Relaxed structures: BiFeO3

In BiFeO3, every Fe atom was replaced by Ru or La. Each began in the structure of BiFeO3, and the atoms and the lattice relaxed within its symmetry.

BiLaO3 (R3c), relaxed in PBEsol (VASP):
{"group": "R3c", "cell": {"a": 6.235, "c": 14.826}, "sites": [["Bi", "6a", 0, 0, 0.4908], ["La", "6a", 0, 0, 0.2658], ["O", "18b", 0.0045, 0.2731, 0.3888]]}
